Crystal record: Sn6Te5Se (C2/m)

This crystal was derived from MgSe (Fm-3m) by replacing 83.3% of the Se by Te in an ordered pattern, then replacing Mg by Sn.

Method
Our DFT code relaxed the cell in r2SCAN, with our DFT code's soft PAW datasets, plane waves to 500 eV, Gaussian smearing of 0.1 eV. That geometry also served for the hybrid B1WC (VASP). A copy was also relaxed with PBEsol (our DFT code) and the machine-learned potential SevenNet-0.

Computing times, on virtual CPUs of a shared AMD EPYC server
Method | k-points | One run
r2SCAN (our DFT code) | 6×5×6 | 2.2 min on 2 CPUs
r2SCAN (VASP) | 6×5×6 | not given
PBEsol (our DFT code) | 6×5×6 | 2.2 min on 2 CPUs
r2SCAN+SOC (our DFT code) | 6×5×6 | 2.5 min on 16 CPUs
LMBJ (VASP) | 6×5×6 | not given
B1WC (VASP) | 3×3×3 | not given
SevenNet-0 | n/a | under 1 s on 1 CPU
One run is the wall time to compute the 12-atom cell from scratch, at fixed geometry with those k-points, plus any analysis of its bands, orbitals and charges, which differs between methods.

Spin-orbit coupling is left out of the properties listed below, though the crystal holds Te. B1WC is a global hybrid on the Wu-Cohen GGA, made for ferroelectric oxides.

Structure
The crystal is monoclinic, C2/m (No. 12), with a = 7.727 Å, b = 13.402 Å, c = 7.732 Å, β = 109.5°. Its sites are Sn 8j (0.243, 0.1618, 0.245), 4i (0.241, 0, 0.756); Te 4h (0, 0.1719, 1/2), 4g (0, 0.3346, 0), 2d (0, 1/2, 1/2); Se 2a (0, 0, 0). Sn has 1 Se at 3.06 to 3.07 and 5 Te at 3.15 to 3.25 Å.

Properties
Band gap (eV): r2SCAN gives 0.00, B1WC gives 0.20, PBEsol gives 0.00
Formation energy (eV/atom): r2SCAN gives −0.280, PBEsol gives −0.311, SevenNet-0 gives −0.342
Volume per atom (Å³): r2SCAN gives 31.44, PBEsol gives 30.27, SevenNet-0 gives 32.03
Bulk modulus (GPa): PBEsol gives 48, SevenNet-0 gives 39
Shear modulus (GPa): PBEsol gives 29, SevenNet-0 gives 21
Debye temperature from elasticity (K): PBEsol gives 225, SevenNet-0 gives 191
Highest TO phonon at Γ (cm⁻¹): PBEsol gives 126, SevenNet-0 gives 129

It has no band gap in r2SCAN.

Stability
The polar vibrations of monochalcogenides of Ge, Sn or Pb are sensitive to the pseudopotential, the basis and, with a narrow gap or none, the k-mesh. Under one functional, two programs can differ on them by tens of cm⁻¹, and even on whether the cell is stable, so a difference between methods needn't come from the functional. At 0 K, PBEsol finds a vibration that is very soft or unstable.